Computed properties of Ti3TaIn2 (P4/mmm)

The starting structure is a calculated one from the Alexandria database (agm003435887).

Our DFT code relaxed the cell in r2SCAN, with our DFT code's soft PAW datasets, plane waves to 500 eV, Gaussian smearing of 0.1 eV. A copy was also relaxed with PBEsol (our DFT code).

Computing times, on virtual CPUs of a shared AMD EPYC server
Method | k-points | One run
r2SCAN (our DFT code) | 11×11×4 | 35 s on 1 CPU
PBEsol (our DFT code) | 11×11×4 | 25 s on 1 CPU
r2SCAN+SOC (our DFT code) | 11×11×4 | 61 s on 1 CPU
r2SCAN-L (VASP) | 11×11×4 | not given
HSE06 (our DFT code) | 9×9×3 | 32 s on 4 CPUs
HISS (our DFT code) | 9×9×3 | 33 s on 4 CPUs
One run is the wall time to compute the 6-atom cell from scratch, at fixed geometry with those k-points, plus any analysis of its bands, orbitals and charges, which differs between methods.

The plasma energy is the unscreened one, from the bands' slopes on the Fermi surface, which was sampled on a fine grid of its own, and not on the k-mesh. It is not the plasmon's energy, which is shifted by transitions between bands. Among metals that have been measured, Drude fits to optical data mostly come within 10% of such values for simple and noble metals. They are up to about 40% lower for transition metals and their compounds, and lower still for strongly correlated ones. The mean over directions is a root mean square, and can be far from the value in any one direction: here the values in the basal plane and along c differ by a factor of up to 3.5. Spin-orbit coupling can matter with Ta: in tests on metals with 5d elements, it lowered the plasma energy by 5% typically and 17% at most. The resistivity is only the part that phonons cause in a perfect, ordered crystal, by the Boltzmann equation with harmonic phonons and no thermal expansion. In tests, half of 74 compounds measured 1.1 to 2 times r2SCAN's value, or 1.2 to 2.1 times PBEsol's, in part from their defects. A quarter measured more, carbides often several times as much, and a few about a third less than was computed. Spin-orbit coupling is left out, and can matter with Ta: in tests with Ta, W, Re, Ir and Pt, leaving it out put the resistivity 4 to 36% low. The mean over directions is the inverse of the mean conductivity, and is near a polycrystal's value.

{"space_group": "P4/mmm (No. 123)", "abc_angstrom": [3.314, 3.314, 10.122], "angles": [90, 90, 90], "sites": [["Ti", "1a", 0, 0, 0], ["Ti", "2g", 0, 0, 0.3517], ["In", "2h", 0.5, 0.5, 0.1779], ["Ta", "1d", 0.5, 0.5, 0.5]]}

Method | Formation energy (eV/atom) | Volume per atom (Å³) | Resistivity from phonons at 300 K (mean over directions), in μΩ cm | Drude plasma energy (mean over directions), in eV
r2SCAN | −0.198 | 18.52 | 37.0 | 3.03
PBEsol | −0.179 | 18.04 | 34.2 | 3.12

It has no band gap in r2SCAN, and the states at the Fermi level are mainly Ti d. It has none in HSE06 or HISS either.

At 0 K, r2SCAN finds no imaginary vibration in a supercell of 192 atoms.